Relaxed structures: Ti5Ge3

In Ti5Ge3, one Ge atom in 18 was replaced by In, Sb or Bi. All runs used one cell of 48 atoms, in which the atoms and the lattice relaxed.

Ti5Ge3 (P-31m), relaxed in r2SCAN (our DFT code):
{"group": "P-31m", "cell": {"a": 7.549, "c": 5.195}, "sites": [["Ge", "6k", 0, 0.3891, 0.75], ["Ti", "2c", "1/3", "2/3", 0], ["Ti", "2d", "1/3", "2/3", 0.5], ["Ti", "6k", 0, 0.2513, 0.2501]]}

Ti5Ge3 (started in P-31m), relaxed in PBEsol (our DFT code):
{"group": "P6_3/mcm", "cell": {"a": 7.498, "c": 5.147}, "sites": [["Ge", "6g", 0, 0.3899, 0.75], ["Ti", "4d", "1/3", "2/3", 0], ["Ti", "6g", 0, 0.2503, 0.25]]}

Ti5Ge3 (started in P-31m), relaxed in BEEF-vdW (VASP):
{"group": "P6_3/mcm", "cell": {"a": 7.582, "c": 5.21}, "sites": [["Ge", "6g", 0, 0.3902, 0.75], ["Ti", "4d", "1/3", "2/3", 0], ["Ti", "6g", 0, 0.2496, 0.25]]}

Ti5Ge3 (P-31m), relaxed in HSE06 (our DFT code):
{"group": "P-31m", "cell": {"a": 7.521, "c": 5.169}, "sites": [["Ge", "6k", 0, 0.3902, 0.75], ["Ti", "2c", "1/3", "2/3", 0], ["Ti", "2d", "1/3", "2/3", 0.5], ["Ti", "6k", 0, 0.2497, 0.2503]]}

In substituting for Ge in Ti5Ge3 (P-31m), 1 in 18, relaxed in r2SCAN (our DFT code):
48
Lattice="7.563 0 5.2131 -3.7821 6.5702 5.214 -3.7821 -6.5702 5.214" pbc="T T T"
Ti 1.766 0 1.298
Ti -2.823 -4.908 3.899
Ge -1.476 -2.541 3.884
Ti 0.955 -1.653 3.915
Ti -1.902 0 3.905
Ge 2.96 0 3.867
Ti 0.955 1.653 3.915
Ge -1.476 2.541 3.884
Ti -2.823 4.908 3.899
Ti 5.715 0 4
Ti -0.034 -4.308 5.193
Ti -3.774 -2.187 5.21
Ti 3.785 -2.184 5.22
Ti -3.774 2.187 5.21
Ti 3.785 2.184 5.22
Ti -0.034 4.308 5.193
Ge -2.32 -4.011 6.52
Ge 1.468 -2.544 6.514
Ti -0.955 -1.649 6.517
Ge -2.944 0 6.495
Ti 1.895 0 6.512
Ge 4.62 0 6.537
Ti -0.955 1.649 6.517
Ge 1.468 2.544 6.514
Ge -2.32 4.011 6.52
Ti -0.025 -4.305 7.847
Ti -3.773 -2.181 7.817
Ti 3.776 -2.19 7.816
Ti -3.773 2.181 7.817
Ti 3.776 2.19 7.816
Ti -0.025 4.305 7.847
Ti -1.866 0 9.039
Ge 2.311 -4.015 9.125
Ti 0.955 -1.652 9.128
Ge 2.941 0 9.125
Ti 0.955 1.652 9.128
Ge 2.311 4.015 9.125
Ge -1.48 -2.54 9.151
Ge -4.61 0 9.164
Ge -1.48 2.54 9.151
Ti 2.829 -4.919 11.723
Ge 1.498 -2.563 11.73
Ti -0.9 -1.712 11.742
In -2.972 0 11.735
Ti 1.902 0 11.739
Ti -0.9 1.712 11.742
Ge 1.498 2.563 11.73
Ti 2.829 4.919 11.723

In substituting for Ge in Ti5Ge3 (P-31m), 1 in 18, relaxed in PBEsol (our DFT code):
48
Lattice="7.5121 0 5.1637 -3.7566 6.5273 5.1645 -3.7566 -6.5273 5.1645" pbc="T T T"
Ti 1.747 0 1.285
Ge -1.469 -2.529 3.847
Ge 2.944 0 3.835
Ge -1.469 2.529 3.847
Ti -2.806 -4.881 3.864
Ti 0.946 -1.637 3.877
Ti -1.881 0 3.868
Ti 0.946 1.637 3.877
Ti -2.806 4.881 3.864
Ti 5.684 0 3.96
Ti -0.033 -4.283 5.145
Ti -0.033 4.283 5.145
Ti -3.749 -2.173 5.16
Ti 3.76 -2.17 5.17
Ti -3.749 2.173 5.16
Ti 3.76 2.17 5.17
Ge -2.931 0 6.434
Ge -2.302 -3.98 6.458
Ge 1.461 -2.533 6.452
Ti -0.947 -1.634 6.455
Ti 1.875 0 6.451
Ge 4.583 0 6.474
Ti -0.947 1.634 6.455
Ge 1.461 2.533 6.452
Ge -2.302 3.98 6.458
Ti -3.748 -2.167 7.744
Ti 3.751 -2.175 7.742
Ti -3.748 2.167 7.744
Ti 3.751 2.175 7.742
Ti -0.025 -4.279 7.771
Ti -0.025 4.279 7.771
Ge 2.294 -3.984 9.039
Ti 0.945 -1.636 9.042
Ti -1.847 0 8.955
Ge 2.927 0 9.038
Ti 0.945 1.636 9.042
Ge 2.294 3.984 9.039
Ge -1.472 -2.529 9.064
Ge -4.575 0 9.073
Ge -1.472 2.529 9.064
Ti 2.813 -4.892 11.612
Ge 1.491 -2.552 11.619
Ti -0.891 -1.697 11.63
In -2.954 0 11.624
Ti 1.879 0 11.627
Ti -0.891 1.697 11.63
Ge 1.491 2.552 11.619
Ti 2.813 4.892 11.612

In substituting for Ge in Ti5Ge3 (P-31m), 1 in 18, relaxed in BEEF-vdW (VASP):
48
Lattice="7.598 0 5.2286 -3.7995 6.6023 5.2294 -3.7995 -6.6023 5.2294" pbc="T T T"
Ti 1.756 0 1.301
Ge -1.487 -2.559 3.892
Ti 0.954 -1.651 3.927
Ti -1.898 0 3.916
Ge 2.982 0 3.881
Ti 0.954 1.651 3.927
Ge -1.487 2.559 3.892
Ti 5.759 0 4.016
Ti -0.037 -4.326 5.21
Ti -3.791 -2.198 5.224
Ti 3.803 -2.194 5.235
Ti -3.791 2.198 5.224
Ti 3.803 2.194 5.235
Ti -0.037 4.326 5.21
Ge -2.329 -4.023 6.54
Ge 1.479 -2.563 6.533
Ti -0.955 -1.648 6.536
Ge -2.966 0 6.513
Ti 1.891 0 6.531
Ti -0.955 1.648 6.536
Ge 1.479 2.563 6.533
Ge -2.329 4.023 6.54
Ge 4.632 0 6.556
Ti -3.79 -2.19 7.841
Ti 3.793 -2.2 7.838
Ti -3.79 2.19 7.841
Ti 3.793 2.2 7.838
Ti -0.027 -4.323 7.869
Ti -0.027 4.323 7.869
Ti -6.641 -1.661 9.141
Ti -1.859 0 9.06
Ti -6.641 1.661 9.141
Ge 2.319 -4.028 9.151
Ge -1.492 -2.559 9.181
Ti 0.952 -1.65 9.155
Ge -4.624 0 9.191
Ge 2.961 0 9.152
Ti 0.952 1.65 9.155
Ge -1.492 2.559 9.181
Ge 2.319 4.028 9.151
Ti 2.848 -4.954 11.757
Ge 1.512 -2.584 11.764
Ti -0.894 -1.715 11.777
In -2.988 0 11.77
Ti 1.896 0 11.775
Ti -0.894 1.715 11.777
Ge 1.512 2.584 11.764
Ti 2.848 4.954 11.757

In substituting for Ge in Ti5Ge3 (P-31m), 1 in 18, relaxed in HSE06 (our DFT code):
48
Lattice="7.5403 0 5.1872 -3.7709 6.5419 5.1883 -3.7709 -6.5419 5.1883" pbc="T T T"
Ti 1.764 0 1.291
Ge 2.954 0 3.849
Ge -1.477 -2.538 3.864
Ti 0.943 -1.636 3.898
Ti -1.888 0 3.884
Ti 0.943 1.636 3.898
Ge -1.477 2.538 3.864
Ti 5.704 0 3.98
Ti -0.036 -4.29 5.166
Ti -3.763 -2.179 5.186
Ti 3.773 -2.174 5.194
Ti -3.763 2.179 5.186
Ti 3.773 2.174 5.194
Ti -0.036 4.29 5.166
Ge -2.31 -3.99 6.487
Ge 1.468 -2.544 6.482
Ti -0.943 -1.632 6.485
Ge -2.939 0 6.462
Ti 1.876 0 6.482
Ge 4.6 0 6.506
Ti -0.943 1.632 6.485
Ge 1.468 2.544 6.482
Ge -2.31 3.99 6.487
Ti -0.029 -4.287 7.809
Ti -3.761 -2.172 7.778
Ti 3.765 -2.181 7.776
Ti -3.761 2.172 7.778
Ti 3.765 2.181 7.776
Ti -0.029 4.287 7.809
Ti -1.854 0 8.996
Ge 2.299 -3.993 9.079
Ge -1.48 -2.535 9.109
Ti 0.946 -1.633 9.082
Ge -4.593 0 9.115
Ge 2.94 0 9.08
Ti 0.946 1.633 9.082
Ge -1.48 2.535 9.109
Ge 2.299 3.993 9.079
Ti 2.828 -4.91 11.666
Ge 1.497 -2.559 11.671
Ti -0.888 -1.691 11.683
In -2.964 0 11.678
Ti 1.889 0 11.678
Ti -0.888 1.691 11.683
Ge 1.497 2.559 11.671
Ti 2.828 4.91 11.666
Ti 0.946 -1.643 14.253
Ti 0.946 1.643 14.253

Sb substituting for Ge in Ti5Ge3 (P-31m), 1 in 18, relaxed in r2SCAN (our DFT code):
48
Lattice="7.5651 0 5.2072 -3.7827 6.5717 5.2074 -3.7827 -6.5717 5.2074" pbc="T T T"
Ti 1.803 0 1.299
Ti -2.821 -4.901 3.901
Ge -1.474 -2.543 3.889
Ti 0.954 -1.659 3.903
Ti -1.905 0 3.9
Ge 2.94 0 3.914
Ti 0.954 1.659 3.903
Ge -1.474 2.543 3.889
Ti -2.821 4.901 3.901
Ti 5.691 0 3.985
Ti -0.024 -4.328 5.19
Ti -3.78 -2.185 5.202
Ti 3.787 -2.189 5.213
Ti -3.78 2.185 5.202
Ti 3.787 2.189 5.213
Ti -0.024 4.328 5.19
Ge -2.32 -4.006 6.508
Ge 1.466 -2.54 6.509
Ti -0.957 -1.651 6.511
Ge -2.949 0 6.493
Ti 1.901 0 6.514
Ge 4.62 0 6.524
Ti -0.957 1.651 6.511
Ge 1.466 2.54 6.509
Ge -2.32 4.006 6.508
Ti -0.021 -4.329 7.831
Ti -3.779 -2.185 7.81
Ti 3.782 -2.189 7.808
Ti -3.779 2.185 7.81
Ti 3.782 2.189 7.808
Ti -0.021 4.329 7.831
Ti -1.883 0 9.037
Ge 2.314 -4.011 9.115
Ge -1.477 -2.549 9.127
Ti 0.954 -1.659 9.119
Ge -4.63 0 9.104
Ge 2.938 0 9.113
Ti 0.954 1.659 9.119
Ge -1.477 2.549 9.127
Ge 2.314 4.011 9.115
Ti 2.831 -4.923 11.71
Ge 1.5 -2.568 11.716
Ti -0.898 -1.736 11.724
Sb -2.936 0 11.718
Ti 1.894 0 11.715
Ti -0.898 1.736 11.724
Ge 1.5 2.568 11.716
Ti 2.831 4.923 11.71

Sb substituting for Ge in Ti5Ge3 (P-31m), 1 in 18, relaxed in PBEsol (our DFT code):
48
Lattice="7.5138 0 5.1597 -3.757 6.5268 5.1598 -3.757 -6.5268 5.1598" pbc="T T T"
Ti 1.787 0 1.287
Ti -2.806 -4.874 3.865
Ge -1.467 -2.531 3.853
Ti 0.944 -1.643 3.867
Ti -1.884 0 3.865
Ge 2.926 0 3.879
Ti 5.66 0 3.946
Ti 0.944 1.643 3.867
Ge -1.467 2.531 3.853
Ti -2.806 4.874 3.865
Ti -0.024 -4.3 5.142
Ti -0.024 4.3 5.142
Ti -3.754 -2.17 5.155
Ti 3.761 -2.175 5.166
Ti -3.754 2.17 5.155
Ti 3.761 2.175 5.166
Ge -2.302 -3.974 6.449
Ge 1.459 -2.529 6.45
Ge -2.935 0 6.434
Ge 1.459 2.529 6.45
Ge -2.302 3.974 6.449
Ti -0.947 -1.635 6.451
Ti 1.88 0 6.455
Ge 4.582 0 6.464
Ti -0.947 1.635 6.451
Ti -3.752 -2.17 7.739
Ti 3.756 -2.175 7.737
Ti -3.752 2.17 7.739
Ti 3.756 2.175 7.737
Ti -0.021 -4.3 7.76
Ti -0.021 4.3 7.76
Ge 2.296 -3.979 9.032
Ge -1.469 -2.537 9.044
Ti 0.944 -1.642 9.036
Ge -4.592 0 9.021
Ti -1.863 0 8.956
Ge 2.924 0 9.029
Ti 0.944 1.642 9.036
Ge -1.469 2.537 9.044
Ge 2.296 3.979 9.032
Ti 2.815 -4.896 11.603
Ge 1.493 -2.555 11.609
Ti -0.889 -1.715 11.617
Sb -2.921 0 11.611
Ti 1.873 0 11.608
Ti -0.889 1.715 11.617
Ge 1.493 2.555 11.609
Ti 2.815 4.896 11.603

Sb substituting for Ge in Ti5Ge3 (P-31m), 1 in 18, relaxed in BEEF-vdW (VASP):
48
Lattice="7.5986 0 5.2232 -3.7993 6.6002 5.2231 -3.7993 -6.6002 5.2231" pbc="T T T"
Ti 1.799 0 1.302
Ti -2.84 -4.934 3.913
Ge -1.485 -2.561 3.9
Ti 0.952 -1.656 3.914
Ti -1.9 0 3.912
Ge 2.962 0 3.926
Ti 0.952 1.656 3.914
Ge -1.485 2.561 3.9
Ti -2.84 4.934 3.913
Ti 5.731 0 3.997
Ti -0.025 -4.347 5.206
Ti -3.796 -2.195 5.218
Ti 3.804 -2.199 5.229
Ti -3.796 2.195 5.218
Ti 3.804 2.199 5.229
Ti -0.025 4.347 5.206
Ge -2.327 -4.017 6.529
Ge 1.477 -2.56 6.528
Ti -0.955 -1.648 6.53
Ti 6.648 -1.645 6.522
Ge -2.97 0 6.512
Ti 1.896 0 6.534
Ge 4.632 0 6.544
Ti -0.955 1.648 6.53
Ti 6.648 1.645 6.522
Ge 1.477 2.56 6.528
Ge -2.327 4.017 6.529
Ti -3.794 -2.194 7.834
Ti 3.798 -2.199 7.832
Ti -3.794 2.194 7.834
Ti 3.798 2.199 7.832
Ti -0.021 -4.348 7.855
Ti -0.021 4.348 7.855
Ge 2.32 -4.022 9.142
Ti 0.952 -1.655 9.147
Ge -4.642 0 9.132
Ti -1.878 0 9.064
Ge 2.959 0 9.141
Ti 0.952 1.655 9.147
Ge 2.32 4.022 9.142
Ge -1.487 -2.567 9.157
Ge -1.487 2.567 9.157
Ge 1.511 -2.586 11.753
Ti -0.894 -1.729 11.76
Sb -2.956 0 11.753
Ti 1.888 0 11.75
Ti -0.894 1.729 11.76
Ge 1.511 2.586 11.753

Sb substituting for Ge in Ti5Ge3 (P-31m), 1 in 18, relaxed in HSE06 (our DFT code):
48
Lattice="7.5395 0 5.1805 -3.77 6.5435 5.181 -3.77 -6.5435 5.181" pbc="T T T"
Ti 1.793 0 1.296
Ti -2.818 -4.891 3.88
Ge -1.474 -2.54 3.872
Ti 0.945 -1.642 3.882
Ti -1.89 0 3.877
Ge 2.937 0 3.895
Ti 0.945 1.642 3.882
Ge -1.474 2.54 3.872
Ti -2.818 4.891 3.88
Ti 5.678 0 3.96
Ti -0.022 -4.313 5.165
Ti 3.774 -2.18 5.186
Ti 3.774 2.18 5.186
Ti -0.022 4.313 5.165
Ge -2.309 -3.982 6.475
Ge 1.467 -2.539 6.477
Ti -0.947 -1.637 6.479
Ge -2.943 0 6.462
Ti 1.884 0 6.481
Ge 4.598 0 6.489
Ti -0.947 1.637 6.479
Ge 1.467 2.539 6.477
Ge -2.309 3.982 6.475
Ti -0.021 -4.313 7.79
Ti -3.768 -2.176 7.771
Ti 3.771 -2.181 7.768
Ti -3.768 2.176 7.771
Ti 3.771 2.181 7.768
Ti -0.021 4.313 7.79
Ti -1.869 0 8.996
Ge 2.302 -3.987 9.067
Ge -1.476 -2.546 9.079
Ti 0.944 -1.641 9.07
Ge -4.607 0 9.058
Ge 2.936 0 9.065
Ti 0.944 1.641 9.07
Ge -1.476 2.546 9.079
Ge 2.302 3.987 9.067
Ti 3.771 -2.175 10.357
Ti 3.771 2.175 10.357
Ti 2.826 -4.909 11.652
Ge 1.496 -2.562 11.657
Ti -0.89 -1.712 11.665
Sb -2.935 0 11.659
Ti 1.883 0 11.655
Ti -0.89 1.712 11.665
Ge 1.496 2.562 11.657
Ti 2.826 4.909 11.652

Bi substituting for Ge in Ti5Ge3 (P-31m), 1 in 18, relaxed in r2SCAN (our DFT code):
48
Lattice="7.5703 0 5.2166 -3.7854 6.5856 5.2171 -3.7854 -6.5856 5.2171" pbc="T T T"
Ti 1.767 0 1.299
Ti -2.82 -4.904 3.904
Ge -1.477 -2.543 3.888
Ti 0.956 -1.666 3.909
Ti -1.907 0 3.906
Ge 2.939 0 3.931
Ti 0.956 1.666 3.909
Ge -1.477 2.543 3.888
Ti -2.82 4.904 3.904
Ti 5.71 0 4.044
Ti -0.036 -4.317 5.19
Ti 3.792 -2.192 5.227
Ti 3.792 2.192 5.227
Ti -0.036 4.317 5.19
Ge -2.325 -4.014 6.519
Ge 1.463 -2.541 6.521
Ti -0.962 -1.653 6.522
Ge -2.955 0 6.491
Ti 1.896 0 6.53
Ge 4.62 0 6.549
Ti -0.962 1.653 6.522
Ge 1.463 2.541 6.521
Ge -2.325 4.014 6.519
Ti -3.776 -2.189 7.823
Ti 3.783 -2.194 7.822
Ti -3.776 2.189 7.823
Ti 3.783 2.194 7.822
Ti -0.032 -4.318 7.856
Ti -0.032 4.318 7.856
Ti -1.875 0 9.001
Ge 2.315 -4.021 9.132
Ti 0.956 -1.664 9.14
Ge -4.638 0 9.11
Ge 2.938 0 9.131
Ti 0.956 1.664 9.14
Ge 2.315 4.021 9.132
Ge -1.48 -2.549 9.154
Ge -1.48 2.549 9.154
Ti 3.789 -2.19 10.426
Ti 3.789 2.19 10.426
Ti 2.832 -4.936 11.729
Ge 1.514 -2.578 11.739
Bi -2.922 0 11.739
Ti 1.891 0 11.734
Ge 1.514 2.578 11.739
Ti 2.832 4.936 11.729
Ti -0.877 -1.778 11.751
Ti -0.877 1.778 11.751

Bi substituting for Ge in Ti5Ge3 (P-31m), 1 in 18, relaxed in PBEsol (our DFT code):
48
Lattice="7.5188 0 5.1694 -3.7594 6.5409 5.1694 -3.7594 -6.5409 5.1694" pbc="T T T"
Ti 1.751 0 1.286
Ti -2.804 -4.877 3.869
Ge -1.469 -2.531 3.851
Ti 0.946 -1.65 3.873
Ti -1.886 0 3.871
Ge 2.925 0 3.896
Ti 0.946 1.65 3.873
Ge -1.469 2.531 3.851
Ti -2.804 4.877 3.869
Ti 5.68 0 4.004
Ti -0.036 -4.288 5.143
Ti -0.036 4.288 5.143
Ti -3.754 -2.175 5.161
Ti 3.766 -2.177 5.18
Ti -3.754 2.175 5.161
Ti 3.766 2.177 5.18
Ge -2.941 0 6.432
Ge -2.307 -3.983 6.46
Ge 1.455 -2.53 6.462
Ti -0.952 -1.638 6.462
Ti 1.875 0 6.471
Ge 4.582 0 6.489
Ti -0.952 1.638 6.462
Ge 1.455 2.53 6.462
Ge -2.307 3.983 6.46
Ti -0.031 -4.289 7.785
Ti -3.749 -2.173 7.752
Ti 3.757 -2.18 7.751
Ti -3.749 2.173 7.752
Ti 3.757 2.18 7.751
Ti -0.031 4.289 7.785
Ti -1.854 0 8.922
Ge 2.297 -3.989 9.05
Ge -4.6 0 9.027
Ge 2.924 0 9.047
Ge 2.297 3.989 9.05
Ge -1.472 -2.537 9.071
Ti 0.946 -1.647 9.057
Ti 0.946 1.647 9.057
Ge -1.472 2.537 9.071
Ti 2.816 -4.909 11.622
Ge 1.508 -2.566 11.632
Ti -0.867 -1.757 11.644
Bi -2.908 0 11.632
Ti 1.868 0 11.627
Ti -0.867 1.757 11.644
Ge 1.508 2.566 11.632
Ti 2.816 4.909 11.622

Bi substituting for Ge in Ti5Ge3 (P-31m), 1 in 18, relaxed in BEEF-vdW (VASP):
48
Lattice="7.6042 0 5.2337 -3.8024 6.6163 5.2341 -3.8024 -6.6163 5.2341" pbc="T T T"
Ti 1.758 0 1.302
Ti -2.838 -4.937 3.916
Ge -1.487 -2.56 3.897
Ti 0.954 -1.663 3.922
Ti -1.902 0 3.919
Ge 2.962 0 3.944
Ti 0.954 1.663 3.922
Ge -1.487 2.56 3.897
Ti -2.838 4.937 3.916
Ti 5.755 0 4.064
Ti -0.039 -4.333 5.207
Ti -3.797 -2.2 5.225
Ti 3.81 -2.202 5.245
Ti -3.797 2.2 5.225
Ti 3.81 2.202 5.245
Ti -0.039 4.333 5.207
Ge -2.334 -4.027 6.541
Ge 1.473 -2.56 6.543
Ti -0.961 -1.651 6.543
Ti 6.652 -1.645 6.532
Ge -2.978 0 6.51
Ti 6.652 1.645 6.532
Ti -0.961 1.651 6.543
Ge 1.473 2.56 6.543
Ge -2.334 4.027 6.541
Ti 1.89 0 6.552
Ge 4.631 0 6.572
Ti -3.791 -2.197 7.848
Ti 3.798 -2.205 7.847
Ti -3.791 2.197 7.848
Ti 3.798 2.205 7.847
Ti -0.034 -4.334 7.883
Ti -0.034 4.334 7.883
Ti -1.867 0 9.024
Ge -4.65 0 9.141
Ge 2.322 -4.033 9.162
Ge -1.492 -2.567 9.188
Ti 0.954 -1.661 9.17
Ge 2.959 0 9.16
Ti 0.954 1.661 9.17
Ge -1.492 2.567 9.188
Ge 2.322 4.033 9.162
Ge 1.528 -2.599 11.777
Ti -0.87 -1.776 11.79
Bi -2.941 0 11.778
Ti 1.883 0 11.772
Ti -0.87 1.776 11.79
Ge 1.528 2.599 11.777

Bi substituting for Ge in Ti5Ge3 (P-31m), 1 in 18, relaxed in HSE06 (our DFT code):
48
Lattice="7.5458 0 5.1894 -3.7735 6.5563 5.1903 -3.7735 -6.5563 5.1903" pbc="T T T"
Ti 1.76 0 1.297
Ti -2.817 -4.894 3.882
Ge -1.477 -2.541 3.871
Ti 0.946 -1.649 3.889
Ti -1.893 0 3.883
Ge 2.935 0 3.911
Ti 0.946 1.649 3.889
Ge -1.477 2.541 3.871
Ti -2.817 4.894 3.882
Ti 5.695 0 4.018
Ti -0.032 -4.3 5.166
Ti 3.78 -2.183 5.199
Ti 3.78 2.183 5.199
Ti -0.032 4.3 5.166
Ge -2.314 -3.99 6.484
Ge 1.464 -2.541 6.489
Ti -0.951 -1.64 6.49
Ti 6.601 -1.634 6.479
Ge -2.949 0 6.459
Ti 1.879 0 6.496
Ge 4.598 0 6.514
Ti -0.951 1.64 6.49
Ti 6.601 1.634 6.479
Ge 1.464 2.541 6.489
Ge -2.314 3.99 6.484
Ti -0.032 -4.302 7.814
Ti -3.766 -2.179 7.783
Ti 3.773 -2.185 7.781
Ti -3.766 2.179 7.783
Ti 3.773 2.185 7.781
Ti -0.032 4.302 7.814
Ti -1.863 0 8.962
Ge 2.303 -3.996 9.083
Ge -1.48 -2.545 9.105
Ti 0.947 -1.645 9.092
Ge -4.616 0 9.064
Ge 2.937 0 9.081
Ti 0.947 1.645 9.092
Ge -1.48 2.545 9.105
Ge 2.303 3.996 9.083
Ti 3.774 -2.18 10.373
Ti 3.774 2.18 10.373
Ge 1.511 -2.572 11.678
Ti -0.869 -1.754 11.689
Bi -2.923 0 11.68
Ti 1.882 0 11.671
Ti -0.869 1.754 11.689
Ge 1.511 2.572 11.678
